Relaxed structures: Ga2InPAs2

Films of Ga2InPAs2 with (100) faces were cut to different thicknesses. Each has the bulk's composition, and bare surfaces. Indices refer to the conventional cell of the ordered crystal (I-4m2). The in-plane lattice was held at the bulk's, and all atoms relaxed.

The (100) surface of Ga2InPAs2 (I-4m2), 4.0 Å film, relaxed in PBEsol (VASP):
12
Lattice="4.039 0 0 0 17.2777 0 0 0 15.0186" pbc="T T F"
As 0 0.976 5.472
As 0 7.333 6.043
Ga 0 3.05 6.676
Ga 2.02 6.115 6.665
In 2.02 0.146 6.849
P 2.02 3.978 7.45
P 0 12.617 7.568
In 0 8.785 8.169
Ga 2.02 11.688 8.343
Ga 0 14.754 8.354
As 2.02 15.972 8.976
As 2.02 9.615 9.546

The (100) surface of Ga2InPAs2 (I-4m2), 6.1 Å film, relaxed in PBEsol (VASP):
18
Lattice="4.039 0 0 0 17.2777 0 0 0 17.0373" pbc="T T F"
As 0 1.738 6.23
As 0 6.989 6.164
P 0 12.965 6.389
In 2.02 0.255 6.815
Ga 2.02 5.824 6.893
Ga 2.02 11.833 6.915
Ga 0 2.757 8.519
P 2.02 4.119 8.519
In 0 8.272 8.519
As 2.02 9.974 8.519
Ga 0 14.056 8.519
As 2.02 15.52 8.519
Ga 2.02 5.824 10.144
Ga 2.02 11.833 10.123
In 2.02 0.255 10.223
P 0 12.965 10.648
As 0 1.738 10.807
As 0 6.989 10.874

The (100) surface of Ga2InPAs2 (I-4m2), 8.1 Å film, relaxed in PBEsol (VASP):
24
Lattice="4.039 0 0 0 17.2777 0 0 0 19.0559" pbc="T T F"
As 0 6.874 6.157
As 0 1.842 6.273
P 0 12.947 6.315
Ga 2.02 11.87 6.936
In 2.02 0.405 6.967
Ga 2.02 5.823 7.057
In 0 8.398 8.318
Ga 0 14.171 8.335
Ga 0 2.879 8.508
As 2.02 10.043 8.522
As 2.02 15.583 8.484
P 2.02 4.192 8.727
P 0 12.831 10.329
As 0 1.405 10.534
Ga 2.02 11.518 10.548
As 0 6.945 10.571
Ga 2.02 5.532 10.721
In 2.02 17.037 10.738
Ga 0 14.461 11.999
Ga 0 3.231 12.12
In 0 9.044 12.089
P 2.02 4.308 12.741
As 2.02 10.481 12.783
As 2.02 15.513 12.899
